Relaxed structures: BiVO4

In BiVO4, a fraction x of the Bi atoms was replaced by Sc. Every composition used one cell of 12 atoms with 2 of these sites, and the atoms and the lattice relaxed.

ScBiV2O8 (I-4m2), relaxed in LDA (GPAW):
{"group": "I-4m2", "cell": {"a": 6.964, "c": 6.153}, "sites": [["Bi", "2a", 0, 0, 0], ["O", "8i", 0, 0.1943, 0.3334], ["O", "8i", 0, 0.3219, 0.9351], ["Sc", "2c", 0, 0.5, 0.25], ["V", "2b", 0, 0, 0.5], ["V", "2d", 0, 0.5, 0.75]]}
